MgCd3Sn2O6 (P3m1)

MgCd3Sn2O6 was built from MgCd3Zn2O6 (P3m1; itself made from ZnO by substitution) by replacing Zn by Sn.

How was it computed?
The geometry is from PBEsol (VASP, 520 eV cutoff) under symmetry constraints. Values from the machine-learned potential SevenNet-l3i5 follow a separate relaxation.

Computing times, on virtual CPUs of a shared Intel Xeon server
Method | k-points | One run
PBEsol (VASP) | 12×12×2 | 3.5 min on 2 CPUs
revTPSS (VASP) | 12×12×2 | 27 min on 2 CPUs
HSEsol (VASP) | 7×7×1 | 8.3 min on 16 CPUs
SevenNet-l3i5 | n/a | under 1 s on 1 CPU
One run is the wall time to compute the 12-atom cell from scratch, at fixed geometry with those k-points, plus any analysis of its bands, orbitals and charges, which differs between methods.

A machine-learned potential finds that this structure, once disturbed, distorts and gains at least 76 meV per atom. The density of states is a broadened average over interpolated bands, and can be 20% or more from the value at the Fermi level itself.

What does the calculation predict?
Formation energy (eV/atom): PBEsol gives −1.227, SevenNet-l3i5 gives −1.197
Volume per atom (Å³): PBEsol gives 16.37, SevenNet-l3i5 gives 17.14
Density of states within 0.4 eV of E_F (states/eV per atom): PBEsol gives 0.15

It has no band gap in PBEsol, and the states at the Fermi level are mainly O p and Sn s.

What is known of its stability?
At 0 K, SevenNet-l3i5 finds it unstable, with imaginary vibration at the zone centre (down to 26i cm⁻¹).

Where are the atoms?
data_MgCd3Sn2O6
_symmetry_space_group_name_H-M 'P3m1'
_symmetry_Int_Tables_number 156
_cell_length_a 3.536
_cell_length_b 3.536
_cell_length_c 18.145
_cell_angle_alpha 90
_cell_angle_beta 90
_cell_angle_gamma 120
loop_
_atom_site_label
_atom_site_fract_x
_atom_site_fract_y
_atom_site_fract_z
O1 0.3333 0.6667 0.6836
O2 0.6667 0.3333 0.8811
O3 0.3333 0.6667 0.3769
O4 0.6667 0.3333 0.5509
O5 0.3333 0.6667 0.0459
O6 0.6667 0.3333 0.2106
Mg1 0.6667 0.3333 0.6626
Sn1 0.3333 0.6667 0.8247
Sn2 0.3333 0.6667 0.4993
Cd1 0.6667 0.3333 0.0059
Cd2 0.3333 0.6667 0.1677
Cd3 0.6667 0.3333 0.33